Relaxed structures: LiAg3Br4

Films of LiAg3Br4 with (010) faces were cut to different thicknesses. Each has the bulk's composition, and bare surfaces. Indices refer to the conventional cell of the ordered crystal (C2/m). On the cubic axes of the simpler crystal in which Li and Ag aren't told apart, (010) is of the type {110}. The in-plane lattice was held at the bulk's, and all atoms relaxed.

The (010) surface of LiAg3Br4 (C2/m), 4.1 Å film, relaxed in PBE (GPAW):
16
Lattice="7.1001 -0.0002 0 -2.3395 13.357 0 0 0 15.0427" pbc="T T F"
Br 6.109 2.256 5.776
Br -1.348 11.101 5.776
Ag 0 0 5.983
Br 2.993 4.564 6.016
Br 1.768 8.793 6.016
Li 2.38 6.678 6.872
Ag 1.19 2.645 7.147
Ag 3.571 10.712 7.147
Ag 4.741 4.034 7.896
Ag 0.02 9.323 7.896
Li 3.55 0 8.171
Br 2.938 2.114 9.027
Br 1.823 11.242 9.027
Ag -1.17 6.679 9.059
Br -0.178 4.423 9.266
Br 4.939 8.934 9.266

The (010) surface of LiAg3Br4 (C2/m), 6.1 Å film, relaxed in PBE (GPAW):
24
Lattice="7.1001 -0.0002 0 -2.3395 13.357 0 0 0 17.0854" pbc="T T F"
Br 6.398 1.91 6.472
Ag 1.402 3.487 6.516
Br 3.596 4.975 6.473
Br 1.165 8.382 6.473
Ag 3.359 9.87 6.516
Br -1.637 11.446 6.472
Ag -1.17 6.679 6.661
Li 3.55 0 6.929
Ag 0 0 8.543
Br 2.63 1.593 8.543
Ag 4.955 3.357 8.543
Br 0.202 5.201 8.543
Li 2.38 6.678 8.543
Br 4.558 8.156 8.543
Ag -0.195 10 8.543
Br 2.13 11.764 8.543
Li 3.55 0 10.156
Ag -1.17 6.679 10.424
Br 6.398 1.91 10.613
Ag 1.402 3.487 10.57
Br 3.596 4.975 10.613
Br 1.165 8.382 10.613
Ag 3.359 9.87 10.57
Br -1.637 11.446 10.613

The (010) surface of LiAg3Br4 (C2/m), 8.2 Å film, relaxed in PBE (GPAW):
32
Lattice="7.1001 -0.0002 0 -2.3395 13.357 0 0 0 19.1281" pbc="T T F"
Br 5.243 1.684 5.539
Br -0.482 11.672 5.539
Ag 0 0 5.822
Li 3.55 0 6.581
Br 3.837 5.269 6.714
Br 0.924 8.088 6.714
Ag -1.17 6.679 7.174
Ag 6.659 2.282 7.762
Ag -1.898 11.075 7.762
Br 2.086 1.291 8.202
Br 2.675 12.065 8.202
Li 2.38 6.678 8.33
Ag 3.953 3.294 8.437
Ag 0.808 10.062 8.437
Br 0.472 4.748 8.827
Br 4.289 8.609 8.827
Br 5.458 1.93 10.301
Br -0.698 11.427 10.301
Ag 1.978 3.384 10.691
Ag 2.783 9.973 10.691
Li 3.55 0 10.798
Br 3.844 5.387 10.926
Br 0.916 7.97 10.926
Ag -0.728 4.397 11.366
Ag 5.489 8.96 11.366
Ag 0 0 11.954
Br 2.094 1.409 12.414
Br 2.667 11.947 12.414
Li 2.38 6.678 12.547
Ag -1.17 6.679 13.306
Br 0.687 4.994 13.589
Br 4.073 8.363 13.589

The (010) surface of LiAg3Br4 (C2/m), 10.2 Å film, relaxed in PBE (GPAW):
40
Lattice="7.1001 -0.0002 0 -2.3395 13.357 0 0 0 21.1708" pbc="T T F"
Br 3.692 4.963 6.14
Br 1.069 8.394 6.14
Br 6.373 1.972 6.459
Br -1.612 11.385 6.459
Ag 1.495 3.457 6.624
Ag 3.266 9.899 6.624
Ag -1.17 6.679 6.855
Li 3.55 0 6.997
Li 2.38 6.678 7.506
Ag 0 0 8.388
Ag 4.971 3.38 8.372
Ag -0.21 9.977 8.372
Br 2.595 1.579 8.562
Br 0.453 5.275 8.555
Br 4.308 8.082 8.555
Br 2.165 11.778 8.562
Li 3.55 0 10.585
Br 6.242 1.693 10.585
Ag 1.356 3.411 10.585
Br 3.942 4.69 10.585
Ag -1.17 6.679 10.585
Br 0.819 8.666 10.585
Ag 3.405 9.945 10.585
Br -1.482 11.664 10.585
Br 2.595 1.579 12.609
Br 0.453 5.275 12.616
Br 4.308 8.082 12.616
Br 2.165 11.778 12.609
Ag 0 0 12.782
Ag 4.971 3.38 12.799
Ag -0.21 9.977 12.799
Li 2.38 6.678 13.665
Li 3.55 0 14.173
Ag -1.17 6.679 14.316
Ag 1.495 3.457 14.547
Ag 3.266 9.899 14.547
Br 6.373 1.972 14.712
Br -1.612 11.385 14.712
Br 3.692 4.963 15.031
Br 1.069 8.394 15.031
